Relaxed structures: Ga4P2AsSb

A uniaxial stress strained Ga4P2AsSb along [100]. Positive strain is tensile. Indices refer to the conventional cell of the ordered crystal (Amm2). On the tetragonal axes of the simpler crystal in which As and Sb aren't told apart, [100] is of the type <100>. The atoms and the rest of the lattice relaxed, so that the only stress is the imposed one.

Ga4P2AsSb (Amm2), -3% uniaxial strain along [100], relaxed in r2SCAN:
{"group": "Amm2", "cell": {"a": 3.891, "b": 8.033, "c": 11.506}, "sites": [["As", "2b", 0.5, 0, 0.0019], ["Ga", "2a", 0, 0, 0.359], ["Ga", "2a", 0, 0, 0.8715], ["Ga", "4e", 0.5, 0.2417, 0.1326], ["P", "4d", 0, 0.2498, 0.7508], ["Sb", "2b", 0.5, 0, 0.5007]]}

Ga4P2AsSb (Amm2), -3% uniaxial strain along [100], relaxed in PBE:
{"group": "Amm2", "cell": {"a": 3.935, "b": 8.133, "c": 11.653}, "sites": [["As", "2b", 0.5, 0, 0.0019], ["Ga", "2a", 0, 0, 0.3586], ["Ga", "2a", 0, 0, 0.8713], ["Ga", "4e", 0.5, 0.2415, 0.1328], ["P", "4d", 0, 0.2499, 0.7508], ["Sb", "2b", 0.5, 0, 0.501]]}

Ga4P2AsSb (Amm2), -1.5% uniaxial strain along [100], relaxed in r2SCAN:
{"group": "Amm2", "cell": {"a": 3.952, "b": 8.03, "c": 11.439}, "sites": [["As", "2b", 0.5, 0, 0.0014], ["Ga", "2a", 0, 0, 0.3597], ["Ga", "2a", 0, 0, 0.8718], ["Ga", "4e", 0.5, 0.2416, 0.1331], ["P", "4d", 0, 0.25, 0.7503], ["Sb", "2b", 0.5, 0, 0.5002]]}

Ga4P2AsSb (Amm2), -1.5% uniaxial strain along [100], relaxed in PBE:
{"group": "Amm2", "cell": {"a": 3.995, "b": 8.129, "c": 11.586}, "sites": [["As", "2b", 0.5, 0, 0.0014], ["Ga", "2a", 0, 0, 0.3593], ["Ga", "2a", 0, 0, 0.8716], ["Ga", "4e", 0.5, 0.2414, 0.1333], ["P", "4d", 0, 0.25, 0.2504], ["Sb", "2b", 0.5, 0, 0.5005]]}

Ga4P2AsSb (Amm2), +1.5% uniaxial strain along [100], relaxed in r2SCAN:
{"group": "Amm2", "cell": {"a": 4.072, "b": 8.025, "c": 11.3}, "sites": [["As", "2b", 0.5, 0, 0.0003], ["Ga", "2a", 0, 0, 0.3612], ["Ga", "2a", 0, 0, 0.8723], ["Ga", "4e", 0.5, 0.2414, 0.134], ["P", "4d", 0, 0.2498, 0.2495], ["Sb", "2b", 0.5, 0, 0.4991]]}

Ga4P2AsSb (Amm2), +1.5% uniaxial strain along [100], relaxed in PBE:
{"group": "Amm2", "cell": {"a": 4.117, "b": 8.123, "c": 11.448}, "sites": [["As", "2b", 0.5, 0, 0.0003], ["Ga", "2a", 0, 0, 0.3608], ["Ga", "2a", 0, 0, 0.8721], ["Ga", "4e", 0.5, 0.2412, 0.1342], ["P", "4d", 0, 0.2498, 0.2495], ["Sb", "2b", 0.5, 0, 0.4994]]}

Ga4P2AsSb (Amm2), +3% uniaxial strain along [100], relaxed in r2SCAN:
{"group": "Amm2", "cell": {"a": 4.132, "b": 8.023, "c": 11.229}, "sites": [["As", "2b", 0.5, 0, 0.9998], ["Ga", "2a", 0, 0, 0.362], ["Ga", "2a", 0, 0, 0.8725], ["Ga", "4e", 0.5, 0.2413, 0.1345], ["P", "4d", 0, 0.2498, 0.2491], ["Sb", "2b", 0.5, 0, 0.4986]]}

Ga4P2AsSb (Amm2), +3% uniaxial strain along [100], relaxed in PBE:
{"group": "Amm2", "cell": {"a": 4.178, "b": 8.117, "c": 11.367}, "sites": [["As", "2b", 0.5, 0, 0.9999], ["Ga", "2a", 0, 0, 0.3617], ["Ga", "2a", 0, 0, 0.8723], ["Ga", "4e", 0.5, 0.2413, 0.1346], ["P", "4d", 0, 0.2499, 0.2491], ["Sb", "2b", 0.5, 0, 0.4986]]}

Ga4P2AsSb (Amm2), +3% uniaxial strain along [100], other dimensions held, relaxed in r2SCAN:
{"group": "Amm2", "cell": {"a": 4.132, "b": 8.028, "c": 11.368}, "sites": [["As", "2b", 0.5, 0, 0.0001], ["Ga", "2a", 0, 0, 0.3619], ["Ga", "2a", 0, 0, 0.8726], ["Ga", "4e", 0.5, 0.2415, 0.1343], ["P", "4d", 0, 0.2497, 0.2492], ["Sb", "2b", 0.5, 0, 0.4985]]}

Ga4P2AsSb (Amm2), +3% uniaxial strain along [100], other dimensions held, relaxed in PBE:
{"group": "Amm2", "cell": {"a": 4.178, "b": 8.125, "c": 11.519}, "sites": [["As", "2b", 0.5, 0, 0], ["Ga", "2a", 0, 0, 0.3615], ["Ga", "2a", 0, 0, 0.8724], ["Ga", "4e", 0.5, 0.2413, 0.1345], ["P", "4d", 0, 0.2496, 0.2492], ["Sb", "2b", 0.5, 0, 0.4987]]}
